Ta3Nb3Al2Si4 (P-3m1)

Ta3Nb3Al2Si4 was derived from Ta3Nb3Al2C4 (P-3m1; itself made from Ta3AlC2 by substitution) by replacing C by Si.

How was it computed?
VASP relaxed the cell in PBEsol, with PBE PAW potentials (Al, Si, Nb_sv, Ta_pv), a 520 eV cutoff, Gaussian smearing of 0.1 eV. A copy was also relaxed with the machine-learned potential MACE-MPA-0.

Computing times, on virtual CPUs of a shared Intel Xeon server
Method | k-points | One run
PBEsol (VASP) | 12×12×2 | 2.8 min on 2 CPUs
MACE-MPA-0 | n/a | under 1 s on 1 CPU
One run is the wall time to compute the 12-atom cell from scratch, at fixed geometry with those k-points, plus any analysis of its bands, orbitals and charges, which differs between methods.

The density of states is a broadened average over interpolated bands, and can be 20% or more from the value at the Fermi level itself.

Where are the atoms?
data_Ta3Nb3Al2Si4
_symmetry_space_group_name_H-M 'P-3m1'
_symmetry_Int_Tables_number 164
_cell_length_a 3.532
_cell_length_b 3.532
_cell_length_c 19.058
_cell_angle_alpha 90
_cell_angle_beta 90
_cell_angle_gamma 120
loop_
_atom_site_label
_atom_site_fract_x
_atom_site_fract_y
_atom_site_fract_z
Si1 0.6667 0.3333 0.4211
Si2 0.6667 0.3333 0.0786
Al1 0 0 0.2504
Nb1 0.3333 0.6667 0.3485
Nb2 0 0 0
Ta1 0.3333 0.6667 0.1523
Ta2 0 0 0.5

What does the calculation predict?
Formation energy (eV/atom): PBEsol gives −0.121, MACE-MPA-0 gives −0.123
Volume per atom (Å³): PBEsol gives 17.16, MACE-MPA-0 gives 17.29
Bulk modulus (GPa): MACE-MPA-0 gives 140
Density of states within 0.4 eV of E_F (states/eV per atom): PBEsol gives 0.46

It has no band gap in PBEsol, and the states at the Fermi level are mainly Nb d and Ta d.

What is known of its stability?
At 0 K, MACE-MPA-0 finds no imaginary vibration in a supercell of 48 atoms.